Relaxed structures: MgSiN2

Films of MgSiN2 with (11-20) faces were cut to different thicknesses. Each has the bulk's composition, and bare surfaces. Indices refer to the conventional cell of the ordered crystal (P3m1). The in-plane lattice was held at the bulk's, and all atoms relaxed.

The (11-20) surface of MgSiN2 (P3m1), 4.6 Å film, relaxed in PBEsol (VASP):
12
Lattice="5.2719 0 0 0 5.3445 0 0 0 16.0858" pbc="T T F"
N 4.382 2.599 6.285
Mg 5.27 4.4 6.444
Si 2.841 2.908 6.738
N 2.035 4.402 6.657
N 2.128 1.774 8.043
Mg 5.178 1.772 8.043
Si 2.717 5.314 8.043
N 4.414 5.277 8.043
Si 2.841 2.908 9.348
N 2.035 4.402 9.429
Mg 5.27 4.4 9.642
N 4.382 2.599 9.8

The (11-20) surface of MgSiN2 (P3m1), 6.2 Å film, relaxed in PBEsol (VASP):
16
Lattice="5.2719 0 0 0 5.3445 0 0 0 17.6286" pbc="T T F"
N 4.362 2.625 6.224
Mg 5.258 4.396 6.429
Si 2.863 2.889 6.815
N 1.986 4.351 6.797
Mg 5.216 1.804 7.936
Si 2.748 0.008 7.993
N 2.136 1.775 8.014
N 4.426 5.311 7.996
N 4.426 2.639 9.632
Si 2.748 2.681 9.636
N 2.136 4.447 9.614
Mg 5.216 4.476 9.693
Si 2.863 0.217 10.814
N 1.986 1.678 10.831
Mg 5.258 1.724 11.2
N 4.362 5.298 11.405

The (11-20) surface of MgSiN2 (P3m1), 7.7 Å film, relaxed in PBEsol (VASP):
20
Lattice="5.2719 0 0 0 5.3445 0 0 0 19.1715" pbc="T T F"
N 4.327 2.613 6.195
Mg 5.246 4.384 6.374
Si 2.852 2.897 6.832
N 1.96 4.342 6.822
Mg 5.212 1.798 7.894
N 4.428 5.319 7.911
Si 2.757 5.331 8.036
N 2.136 1.773 8.09
N 4.456 2.647 9.586
Si 2.786 2.692 9.586
N 2.179 4.5 9.586
Mg 5.233 4.504 9.586
N 2.136 1.773 11.082
Si 2.757 5.331 11.136
Mg 5.212 1.798 11.278
N 4.428 5.319 11.26
Si 2.852 2.897 12.34
N 1.96 4.342 12.35
Mg 5.246 4.384 12.798
N 4.327 2.613 12.976

The (11-20) surface of MgSiN2 (P3m1), 9.3 Å film, relaxed in PBEsol (VASP):
24
Lattice="5.2719 0 0 0 5.3445 0 0 0 20.7144" pbc="T T F"
N 4.295 2.615 6.169
Mg 5.224 4.373 6.367
Si 2.842 2.886 6.862
N 1.925 4.32 6.888
Mg 5.217 1.795 7.847
N 4.408 5.325 7.893
N 2.127 1.76 8.107
Si 2.745 5.337 8.055
N 4.475 2.668 9.504
Mg 5.247 4.507 9.54
Si 2.815 2.685 9.619
N 2.174 4.483 9.653
Si 2.815 0.013 11.096
N 2.174 1.811 11.062
Mg 5.247 1.835 11.174
N 4.475 5.341 11.21
N 2.127 4.433 12.607
Si 2.745 2.665 12.66
N 4.408 2.653 12.821
Mg 5.217 4.467 12.867
N 1.925 1.647 13.827
Si 2.842 0.214 13.852
Mg 5.224 1.701 14.348
N 4.295 5.287 14.546
